Computed properties of W5GeSi9 (I4mm)

The starting structure is that of WSi2 (I4/mmm), with 1/10 of the Si replaced by Ge in one ordered arrangement.

How was it computed?
We optimised the atoms and lattice with plane-wave r2SCAN in our DFT code, keeping the symmetry. For comparison we relaxed it with PBEsol (our DFT code), the machine-learned potential PET-MAD-S 1.6 and the hybrid HSE06 (our DFT code).

Computing times, on virtual CPUs of a shared AMD EPYC server
Method | k-points | One run
r2SCAN (our DFT code) | 10×10×10 | 2.4 min on 2 CPUs
r2SCAN (VASP) | 10×10×10 | not given
PBEsol (our DFT code) | 10×10×10 | 3 min on 1 CPU
LAK (VASP) | 10×10×10 | not given
v2-sregTM (VASP) | 10×10×10 | not given
HSE06 (our DFT code) | 10×10×10 | 75 s on 16 CPUs
HSEsol (our DFT code) | 10×10×10 | 76 s on 16 CPUs
PET-MAD-S 1.6 | n/a | under 1 s on 1 CPU
One run is the wall time to compute the 15-atom cell from scratch, at fixed geometry with those k-points, plus any analysis of its bands, orbitals and charges, which differs between methods.

HSE06 tends to make a metal's bands too wide and its moments too large, so a GGA is often nearer to measurement. The density of states is a broadened average over interpolated bands, and can be 20% or more from the value at the Fermi level itself.

Where are the atoms?
data_W5GeSi9
_symmetry_space_group_name_H-M 'I4mm'
_symmetry_Int_Tables_number 107
_cell_length_a 3.223
_cell_length_b 3.223
_cell_length_c 39.213
_cell_angle_alpha 90
_cell_angle_beta 90
_cell_angle_gamma 90
loop_
_atom_site_label
_atom_site_fract_x
_atom_site_fract_y
_atom_site_fract_z
Si1 0 0 0.0656
Si2 0 0 0.6687
Si3 0 0 0.7341
Si4 0 0 0.2678
Si5 0 0 0.3333
Si6 0 0 0.8672
Si7 0 0 0.9327
Si8 0 0 0.4665
Si9 0 0 0.5321
Ge1 0 0 0.1328
W1 0 0 0.9992
W2 0 0 0.5985
W3 0 0 0.2012
W4 0 0 0.8005
W5 0 0 0.3998

What does the calculation predict?
Method | Formation energy (eV/atom) | Bulk modulus (GPa) | Density of states within 0.4 eV of E_F (states/eV per atom) | Shear modulus (GPa)
r2SCAN | −0.260 | n/a | 0.11 | n/a
PBEsol | −0.400 | 228 | 0.14 | 195
PET-MAD-S 1.6 | −0.259 | 200 | n/a | 173
HSE06 | −0.321 | n/a | 0.07 | n/a

What is known of its stability?
At 0 K, PBEsol finds no imaginary vibration at the zone centre.